Trigonal Hf2ZrVN4 from first principles

Hf2ZrVN4 was derived from Hf2ZrTaN4 (P3m1; itself made from HfN by substitution) by replacing Ta by V.

The geometry is from r2SCAN (our DFT code, 500 eV cutoff) under symmetry constraints. Values from PBEsol (our DFT code) follow a separate relaxation.

Computing times, on virtual CPUs of a shared AMD EPYC server
Method | k-points | One run
r2SCAN (our DFT code) | 14×14×4 | 78 s on 1 CPU
PBEsol (our DFT code) | 14×14×4 | 50 s on 1 CPU
mBEEF (VASP) | 14×14×4 | not given
r2SCAN+SOC (our DFT code) | 14×14×4 | 1.9 min on 2 CPUs
HSE06 (our DFT code) | 11×11×3 | 64 s on 4 CPUs
HSE12 (our DFT code) | 11×11×3 | 70 s on 4 CPUs
PBEsol+DMFT (w2dynamics) | 18×18×4 | not given
One run is the wall time to compute the 8-atom cell from scratch, at fixed geometry with those k-points, plus any analysis of its bands, orbitals and charges, which differs between methods. DMFT's k-points and times are for primitive cells, which can have fewer atoms, and one run covers its bands and all the iterations of its loop.

The resistivity is only the part that phonons cause in a perfect, ordered crystal, by the Boltzmann equation with harmonic phonons and no thermal expansion. In tests, half of 74 compounds measured 1.1 to 2 times r2SCAN's value, or 1.2 to 2.1 times PBEsol's, in part from their defects. A quarter measured more, carbides often several times as much, and a few about a third less than was computed. Spin-orbit coupling is left out, and can matter with Hf: in tests with Ta, W, Re, Ir and Pt, leaving it out put the resistivity 4 to 36% low. With a mean free path under about 3 nm a real metal's resistivity begins to saturate. That is left out, and may be why PBEsol puts titanium's and vanadium's about 25% high. Vanadium's is 60% high in r2SCAN, which makes its coupling too strong. The mean over directions is the inverse of the mean conductivity, and is near a polycrystal's value.

Method | Formation energy (eV/atom) | Volume per atom (Å³) | Resistivity from phonons at 300 K (mean over directions), in μΩ cm | Bulk modulus (GPa)
r2SCAN | −1.587 | 10.99 | 90.9 | n/a
PBEsol | −1.587 | 10.77 | 64.7 | 278

It has no band gap in r2SCAN, and the states at the Fermi level are mainly V d, Hf d and Zr d. It has none in HSE06 or HSE12 either. Dynamical mean-field theory (PBEsol+DMFT in w2dynamics; U = 5.8 eV and J = 0.64 eV on V d; a static U of 6 eV on N p) describes the paramagnet at 600 K. Such results depend on U and J, and some true Mott insulators stay metals. The paramagnet is a Fermi liquid. It has a mass enhancement of 1.3 and no large unscreened d moment.

At 0 K, r2SCAN finds no imaginary vibration in a supercell of 400 atoms.

data_Hf2ZrVN4
_symmetry_space_group_name_H-M 'P3m1'
_symmetry_Int_Tables_number 156
_cell_length_a 3.068
_cell_length_b 3.068
_cell_length_c 10.786
_cell_angle_alpha 90
_cell_angle_beta 90
_cell_angle_gamma 120
loop_
_atom_site_label
_atom_site_fract_x
_atom_site_fract_y
_atom_site_fract_z
N1 0.3333 0.6667 0.0031
N2 0.3333 0.6667 0.2592
N3 0.3333 0.6667 0.4865
N4 0.3333 0.6667 0.7509
Zr1 0.6667 0.3333 0.6194
Hf1 0.6667 0.3333 0.1305
Hf2 0 0 0.876
V1 0 0 0.3745